Relaxed structures: BiInH6

The In and Bi atoms of BiInH6 were arranged in different patterns on the sites that they share. All patterns used one cell of 16 atoms with 4 of these sites, and the atoms and the lattice relaxed.

BiInH6 (I4/mmm), relaxed in PBEsol (VASP):
{"group": "I4/mmm", "cell": {"a": 5.651, "c": 8.002}, "sites": [["Bi", "2a", 0, 0, 0], ["H", "4e", 0, 0, 0.2588], ["H", "8h", 0.2408, 0.2408, 0.5], ["In", "2b", 0, 0, 0.5]]}

BiInH6 (P4/mmm), P4/mmm order with 67% unlike pairs, relaxed in PBEsol (VASP):
{"group": "P4/mmm", "cell": {"a": 5.664, "c": 3.982}, "sites": [["Bi", "1c", 0.5, 0.5, 0], ["H", "1b", 0, 0, 0.5], ["H", "1d", 0.5, 0.5, 0.5], ["H", "4j", 0.2415, 0.2415, 0], ["In", "1a", 0, 0, 0]]}

BiInH6 (P4/mmm), P4/mmm order with 33% unlike pairs, relaxed in PBEsol (VASP):
{"group": "P4/mmm", "cell": {"a": 4.009, "c": 7.974}, "sites": [["Bi", "1a", 0, 0, 0], ["H", "2e", 0, 0.5, 0.5], ["H", "2f", 0, 0.5, 0], ["H", "2g", 0, 0, 0.2591], ["In", "1b", 0, 0, 0.5]]}
